Relaxed structures: ScPd6Sb

In ScPd6Sb, a fraction x of the Sb atoms was replaced by Bi. Every composition used one cell of 16 atoms with 2 of these sites, and the atoms and the lattice relaxed.

ScPd6Sb (P4/mmm), relaxed in SOGGA (VASP):
{"group": "P4/mmm", "cell": {"a": 5.565, "c": 3.967}, "sites": [["Pd", "2f", 0, 0.5, 0], ["Pd", "4k", 0.2474, 0.2474, 0.5], ["Sb", "1c", 0.5, 0.5, 0], ["Sc", "1a", 0, 0, 0]]}

Sc2Pd12BiSb (I4/mmm), relaxed in PBEsol (VASP):
{"group": "I4/mmm", "cell": {"a": 7.946, "c": 8.0}, "sites": [["Bi", "2a", 0, 0, 0], ["Pd", "8h", 0.2461, 0.2461, 0.5], ["Pd", "16n", 0, 0.2555, 0.2511], ["Sb", "2b", 0, 0, 0.5], ["Sc", "4c", 0, 0.5, 0]]}

Sc2Pd12BiSb (I4/mmm), relaxed in SOGGA (VASP):
{"group": "I4/mmm", "cell": {"a": 7.914, "c": 7.968}, "sites": [["Bi", "2a", 0, 0, 0], ["Pd", "8h", 0.2463, 0.2463, 0.5], ["Pd", "16n", 0, 0.2549, 0.2513], ["Sb", "2b", 0, 0, 0.5], ["Sc", "4c", 0, 0.5, 0]]}

ScPd6Bi (P4/mmm), relaxed in PBEsol (VASP):
{"group": "P4/mmm", "cell": {"a": 5.661, "c": 4.001}, "sites": [["Bi", "1c", 0.5, 0.5, 0], ["Pd", "2f", 0, 0.5, 0], ["Pd", "4k", 0.242, 0.242, 0.5], ["Sc", "1a", 0, 0, 0]]}

ScPd6Bi (P4/mmm), relaxed in SOGGA (VASP):
{"group": "P4/mmm", "cell": {"a": 5.636, "c": 3.987}, "sites": [["Bi", "1c", 0.5, 0.5, 0], ["Pd", "2f", 0, 0.5, 0], ["Pd", "4k", 0.2427, 0.2427, 0.5], ["Sc", "1a", 0, 0, 0]]}
